Relaxed structures: TiV2NbO8

Hydrostatic pressure was applied to TiV2NbO8. The atoms and the lattice relaxed at each pressure.

TiV2NbO8 (Pmmm), at 5 GPa, spin-polarized, relaxed in PBEsol (Quantum ESPRESSO):
{"group": "Pmmm", "cell": {"a": 2.911, "b": 6.464, "c": 6.516}, "sites": [["Nb", "1b", 0.5, 0, 0], ["O", "2o", 0.5, 0.3025, 0], ["O", "2p", 0.5, 0.1976, 0.5], ["O", "2q", 0, 0, 0.203], ["O", "2r", 0, 0.5, 0.301], ["Ti", "1c", 0, 0, 0.5], ["V", "1e", 0, 0.5, 0], ["V", "1h", 0.5, 0.5, 0.5]]}

TiV2NbO8 (Pmmm), at 10 GPa, spin-polarized, relaxed in PBEsol (Quantum ESPRESSO):
{"group": "Pmmm", "cell": {"a": 2.897, "b": 6.42, "c": 6.47}, "sites": [["Nb", "1b", 0.5, 0, 0], ["O", "2o", 0.5, 0.3028, 0], ["O", "2p", 0.5, 0.1985, 0.5], ["O", "2q", 0, 0, 0.2039], ["O", "2r", 0, 0.5, 0.3002], ["Ti", "1c", 0, 0, 0.5], ["V", "1e", 0, 0.5, 0], ["V", "1h", 0.5, 0.5, 0.5]]}

TiV2NbO8 (Pmmm), at 20 GPa, spin-polarized, relaxed in PBEsol (Quantum ESPRESSO):
{"group": "Pmmm", "cell": {"a": 2.87, "b": 6.344, "c": 6.393}, "sites": [["Nb", "1b", 0.5, 0, 0], ["O", "2o", 0.5, 0.3032, 0], ["O", "2p", 0.5, 0.1998, 0.5], ["O", "2q", 0, 0, 0.2052], ["O", "2r", 0, 0.5, 0.2992], ["Ti", "1c", 0, 0, 0.5], ["V", "1e", 0, 0.5, 0], ["V", "1h", 0.5, 0.5, 0.5]]}
